Trigonal CuNiAlF6 from first principles

The starting structure is that of LiMgAlF6 (P321), with Mg replaced by Ni, and Li replaced by Cu.

VASP relaxed the atoms and the lattice in PBE+U, with PBE PAW potentials (F, Al, Ni_pv, Cu), a 520 eV cutoff, Gaussian smearing of 0.05 eV, U = 6.2 eV on Ni d and 3×3×5 k-points along the computed cell's own vectors. r2SCAN was run once at that geometry, with no U, from the same starting spins. The spins are collinear and spin–orbit coupling is left out, so no moment has an orbital part. An atom's moment is the part within a sphere round it, so the atoms' moments needn't add up to the cell's. In a test, such moments on V to Ni lay typically 0.2 to 0.4 μB from measured ordered moments. In a test, a search of spin orders like the one below ended with antiparallel spins for three in four known antiferromagnets, and with parallel ones for seven in eight ferromagnets.

Computing times, on virtual CPUs of a shared Intel Xeon server
Method | k-points | Work | Runs | Total CPU time
PBE+U (VASP) | 3×3×5 | 1 cell of 27 atoms, relaxed | 3 | 2.4 h
r2SCAN (VASP) | 3×3×5 | 1 cell of 27 atoms, fixed geometry | 1 | 89 min
A total includes any relaxation, mostly from another method's geometry, and further runs for band edges, spin states, other properties or references, whose cells and meshes can differ.

The PBE+U formation energy is against the pure elements, each relaxed by the same method but with no U on Ni. It includes the fitted corrections of Wang et al. (2021) that the Materials Project uses: −0.462 eV for each F and −2.541 eV for each Ni. In a test on known compounds, such values lay typically 0.05 eV per atom from measured enthalpies, and over 0.18 in one case of ten. It doesn't show whether the crystal is stable against other compounds.

Net spin moment of the 27-atom cell: PBE+U gives 6.00 μB, r2SCAN gives 6.01 μB
Formation energy: PBE+U gives −2.691 eV/atom
Volume: PBE+U gives 11.51 Å³ per atom

In PBE+U the state given has parallel spins, and a gap at the computed k-points. Its spins started with sizes of 3 μB on Ni and 1 μB on Cu. The crystal was first relaxed from a start with parallel spins, and one other pattern of signs was then tried at that geometry. The first state is the one given. The other had antiparallel spins that don't cancel, with a net moment of 2.00 μB for this cell, and lay within 1 meV per atom of Ni of it, above or below. So small a difference leaves the true order open. The relaxation kept the symmetry of the atoms and their starting spins. Any distortions of under 0.02 Å were then averaged out.

The crystal is trigonal (P321). Its 27-atom cell in JSON:
{"lattice_angstrom": [[8.7289, 0.0, 0.0], [-4.3645, 7.5595, 0.0], [0.0, 0.0, 4.7077]], "species": ["F", "F", "F", "F", "F", "F", "F", "F", "F", "F", "F", "F", "F", "F", "F", "F", "F", "F", "Al", "Al", "Al", "Ni", "Ni", "Ni", "Cu", "Cu", "Cu"], "fractional": [[0.0852, 0.2038, 0.2102], [0.1186, 0.9148, 0.2102], [0.7962, 0.8814, 0.2102], [0.8814, 0.7962, 0.7898], [0.9148, 0.1186, 0.7898], [0.2038, 0.0852, 0.7898], [0.4409, 0.8649, 0.2622], [0.424, 0.5591, 0.2622], [0.1351, 0.576, 0.2622], [0.576, 0.1351, 0.7378], [0.5591, 0.424, 0.7378], [0.8649, 0.4409, 0.7378], [0.209, 0.471, 0.7206], [0.262, 0.791, 0.7206], [0.529, 0.738, 0.7206], [0.738, 0.529, 0.2794], [0.791, 0.262, 0.2794], [0.471, 0.209, 0.2794], [0.0, 0.0, 0.0], [0.3333, 0.6667, 0.4923], [0.6667, 0.3333, 0.5077], [0.6385, 0.6385, 0.0], [0.0, 0.3615, 0.0], [0.3615, 0.0, 0.0], [0.2965, 0.2965, 0.5], [0.0, 0.7035, 0.5], [0.7035, 0.0, 0.5]]}

Spin moments in μB, in the same order of atoms:
PBE+U: 0.02 0.02 0.02 0.02 0.02 0.02 0.02 0.02 0.02 0.02 0.02 0.02 0.02 0.02 0.02 0.02 0.02 0.02 0.00 0.00 0.00 1.83 1.83 1.83 0.03 0.03 0.03
r2SCAN: 0.03 0.03 0.03 0.03 0.03 0.03 0.03 0.03 0.03 0.03 0.03 0.03 0.03 0.03 0.03 0.03 0.03 0.03 0.00 0.00 0.00 1.71 1.71 1.71 0.10 0.10 0.10